Hexagonal Na3LiB4C4 from first principles

This crystal was modelled from NaBC (P-6m2) by replacing 25% of the Na by Li in an ordered pattern.

Method
The geometry is from r2SCAN (our DFT code, 500 eV cutoff) under symmetry constraints. Single-point runs followed with G0W0@r2SCAN (VASP). Values from PBEsol (our DFT code) follow a separate relaxation.

Computing times, on virtual CPUs of a shared AMD EPYC server
Method | k-points | One run
r2SCAN (our DFT code) | 7×6×6 | 25 s on 1 CPU
PBEsol (our DFT code) | 7×6×6 | 16 s on 1 CPU
LAK (VASP) | 7×6×6 | not given
HSE06 (our DFT code) | 7×6×6 | 69 s on 2 CPUs
HSEsol (our DFT code) | 7×6×6 | 70 s on 2 CPUs
G0W0@r2SCAN (VASP) | 4×3×3 | not given
evGW@r2SCAN (VASP) | 4×3×3 | not given
RPA@r2SCAN (VASP) | n/a | not given
One run is the wall time to compute the 12-atom cell from scratch, at fixed geometry with those k-points, plus any analysis of its bands, orbitals and charges, which differs between methods. The RPA's time for a cell covers about twenty starts of its program, on the primitive cell and several k-meshes, which count as one run.

The G0W0@r2SCAN gap is rough, as its basis and k-mesh aren't fully converged. The formation energy's elemental references include diamond-cubic C.

Structure
The crystal is hexagonal (P-6m2). Its primitive cell in fractional coordinates:
a, b, c = 4.045, 5.585, 5.585 Å; α, β, γ = 120°, 90°, 90°
B 0.5 0.166 0.3321
B 0.5 0.166 0.834
B 0.5 0.6667 0.3333
B 0.5 0.6679 0.834
C 0.5 0.332 0.166
C 0.5 0.3333 0.6667
C 0.5 0.834 0.166
C 0.5 0.834 0.668
Li 0 0 0
Na 0 0.001 0.5005
Na 0 0.4995 0.999
Na 0 0.4995 0.5005

Properties
Property | r2SCAN | G0W0@r2SCAN | PBEsol
Band gap (eV) | 0.29 | 0.66 | 0.08
Formation energy (eV/atom) | −0.205 | n/a | −0.093
Volume per atom (Å³) | 9.11 | n/a | 9.07
Bulk modulus (GPa) | 146 | n/a | 143
Shear modulus (GPa) | 116 | n/a | 110

evGW@r2SCAN tends to overestimate gaps. The self-consistent evGW@r2SCAN in the program VASP gives a band gap of 0.71 eV. GAM in the program VASP disagrees on the formation energy, giving 0.184 eV/atom. The machine-learned potential PET-OMAD-S disagrees on the shear modulus, giving 67 GPa.

Stability
At 0 K, PBEsol finds it unstable, with imaginary vibration at the zone centre (down to 142i cm⁻¹). The RPA's numerical error is about 5 meV per atom in a crystal with a clear gap and 15 in one without, or at times three times that, so it doesn't resolve smaller differences. In RPA@r2SCAN (VASP), at the r2SCAN geometry, this crystal's formation energy from the elements is −0.192 eV/atom.